Relaxed structures: Fe3C

In Fe3C, every Fe atom was replaced by Mn or Co. Each began in the structure of Fe3C, and the atoms and the lattice relaxed within its symmetry.

Co3C (Pnma), spin-polarized, relaxed in r2SCAN (VASP):
{"group": "Pnma", "cell": {"a": 4.908, "b": 6.639, "c": 4.435}, "sites": [["C", "4c", 0.1207, 0.75, 0.5551], ["Co", "4c", 0.0359, 0.25, 0.841], ["Co", "8d", 0.182, 0.0692, 0.3344]]}
